Relaxed structures: Ge3N4

In Ge3N4, one N atom in 16 was replaced by C, O or Se. All runs used one cell of 28 atoms, in which the atoms and the lattice relaxed.

Se substituting for N in Ge3N4 (I-43d), 1 in 16, relaxed in PBEsol (VASP):
{"group": "R3", "cell": {"a": 9.876, "c": 11.929}, "sites": [["Ge", "9b", 0.1289, 0.4125, 0.4626], ["Ge", "9b", 0.1666, 0.7061, 0.7072], ["Ge", "9b", 0.1739, 0.7165, 0.211], ["Ge", "9b", 0.1788, 0.4629, 0.9586], ["N", "3a", 0, 0, 0.0237], ["N", "3a", 0, 0, 0.2737], ["N", "3a", 0, 0, 0.5166], ["N", "9b", 0.1368, 0.3363, 0.3227], ["N", "9b", 0.1407, 0.8026, 0.5792], ["N", "9b", 0.1481, 0.7972, 0.0749], ["N", "9b", 0.1538, 0.3594, 0.825], ["Se", "3a", 0, 0, 0.763]]}
